Relaxed structures: Zr2O

In Zr2O, a fraction x of the Zr atoms was replaced by Hf. Every composition used one cell of 12 atoms with 8 of these sites, and the atoms and the lattice relaxed.

Zr2O (P42/mnm), relaxed in MS-B86bl (VASP):
{"group": "P4_2/mnm", "cell": {"a": 5.417, "c": 3.293}, "sites": [["O", "2a", 0, 0, 0], ["Zr", "4f", 0.2115, 0.7885, 0.5]]}

Zr2O (P42/mnm), relaxed in r2SCAN+D3(BJ)-ATM (our DFT code):
{"group": "P4_2/mnm", "cell": {"a": 5.391, "c": 3.283}, "sites": [["O", "2a", 0, 0, 0], ["Zr", "4f", 0.211, 0.789, 0.5]]}

Hf3Zr5O4 (Imm2), relaxed in PBEsol (our DFT code):
{"group": "Imm2", "cell": {"a": 6.488, "b": 7.598, "c": 7.509}, "sites": [["Hf", "2a", 0, 0, 0.0395], ["Hf", "2a", 0, 0, 0.4615], ["Hf", "2b", 0, 0.5, 0.9603], ["O", "2a", 0, 0, 0.75], ["O", "2b", 0, 0.5, 0.2469], ["O", "4c", 0.2482, 0, 0.2513], ["Zr", "2b", 0, 0.5, 0.5389], ["Zr", "8e", 0.2498, 0.2885, 0.2501]]}

Hf3Zr5O4 (Imm2), relaxed in r2SCAN+D3(BJ)-ATM (our DFT code):
{"group": "Imm2", "cell": {"a": 6.537, "b": 7.643, "c": 7.534}, "sites": [["Hf", "2a", 0, 0, 0.0394], ["Hf", "2a", 0, 0, 0.4616], ["Hf", "2b", 0, 0.5, 0.9601], ["O", "2a", 0, 0, 0.75], ["O", "2b", 0, 0.5, 0.2462], ["O", "4c", 0.2474, 0, 0.2516], ["Zr", "2b", 0, 0.5, 0.5389], ["Zr", "8e", 0.2498, 0.2882, 0.2501]]}

Hf3Zr5O4 (Imm2), relaxed in HSE06 (our DFT code):
{"group": "Imm2", "cell": {"a": 6.547, "b": 7.619, "c": 7.55}, "sites": [["Hf", "2a", 0, 0, 0.0402], ["Hf", "2a", 0, 0, 0.4607], ["Hf", "2b", 0, 0.5, 0.9598], ["O", "2a", 0, 0, 0.7499], ["O", "2b", 0, 0.5, 0.2472], ["O", "4c", 0.2486, 0, 0.2512], ["Zr", "2b", 0, 0.5, 0.5395], ["Zr", "8e", 0.2497, 0.2892, 0.2501]]}

HfZrO (Cmmm), relaxed in r2SCAN (our DFT code):
{"group": "Cmmm", "cell": {"a": 7.522, "b": 7.671, "c": 3.271}, "sites": [["Hf", "4h", 0.2108, 0, 0.5], ["O", "2a", 0, 0, 0], ["O", "2c", 0, 0.5, 0.5], ["Zr", "4i", 0, 0.2878, 0]]}

HfZrO (Cmmm), relaxed in PBEsol (our DFT code):
{"group": "Cmmm", "cell": {"a": 7.485, "b": 7.606, "c": 3.24}, "sites": [["Hf", "4h", 0.2108, 0, 0.5], ["O", "2a", 0, 0, 0], ["O", "2c", 0, 0.5, 0.5], ["Zr", "4i", 0, 0.2882, 0]]}

HfZrO (Cmmm), relaxed in MS-B86bl (VASP):
{"group": "Cmmm", "cell": {"a": 7.492, "b": 7.711, "c": 3.265}, "sites": [["Hf", "4h", 0.2109, 0, 0.5], ["O", "2a", 0, 0, 0], ["O", "2c", 0, 0.5, 0.5], ["Zr", "4i", 0, 0.2869, 0]]}

HfZrO (Cmmm), relaxed in r2SCAN+D3(BJ)-ATM (our DFT code):
{"group": "Cmmm", "cell": {"a": 7.504, "b": 7.651, "c": 3.263}, "sites": [["Hf", "4h", 0.2107, 0, 0.5], ["O", "2a", 0, 0, 0], ["O", "2c", 0, 0.5, 0.5], ["Zr", "4i", 0, 0.2879, 0]]}

HfZrO (Cmmm), relaxed in HSE06 (our DFT code):
{"group": "Cmmm", "cell": {"a": 7.531, "b": 7.624, "c": 3.271}, "sites": [["Hf", "4h", 0.2101, 0, 0.5], ["O", "2a", 0, 0, 0], ["O", "2c", 0, 0.5, 0.5], ["Zr", "4i", 0, 0.289, 0]]}

Hf3ZrO2 (Imma), unstable to distortion according to a learned potential, relaxed in PBEsol (our DFT code):
{"group": "Imma", "cell": {"a": 6.472, "b": 7.492, "c": 7.547}, "sites": [["Hf", "4e", 0, 0.25, 0.0391], ["Hf", "8g", 0.25, 0.0389, 0.75], ["O", "4c", 0.25, 0.25, 0.25], ["O", "4e", 0, 0.25, 0.7527], ["Zr", "4e", 0, 0.25, 0.4623]]}

Hf3ZrO2 (Imma), unstable to distortion according to a learned potential, relaxed in r2SCAN+D3(BJ)-ATM (our DFT code):
{"group": "Imma", "cell": {"a": 6.514, "b": 7.514, "c": 7.582}, "sites": [["Hf", "4e", 0, 0.25, 0.0389], ["Hf", "8g", 0.25, 0.0387, 0.75], ["O", "4c", 0.25, 0.25, 0.25], ["O", "4e", 0, 0.25, 0.7533], ["Zr", "4e", 0, 0.25, 0.4628]]}

Hf3ZrO2 (Imma), unstable to distortion according to a learned potential, relaxed in HSE06 (our DFT code):
{"group": "Imma", "cell": {"a": 6.534, "b": 7.538, "c": 7.582}, "sites": [["Hf", "4e", 0, 0.25, 0.0396], ["Hf", "8g", 0.25, 0.0393, 0.75], ["O", "4c", 0.25, 0.25, 0.25], ["O", "4e", 0, 0.25, 0.7526], ["Zr", "4e", 0, 0.25, 0.4618]]}

Hf2O (P42/mnm), relaxed in r2SCAN+D3(BJ)-ATM (our DFT code):
{"group": "P4_2/mnm", "cell": {"a": 5.318, "c": 3.248}, "sites": [["Hf", "4f", 0.2118, 0.7882, 0.5], ["O", "2a", 0, 0, 0]]}
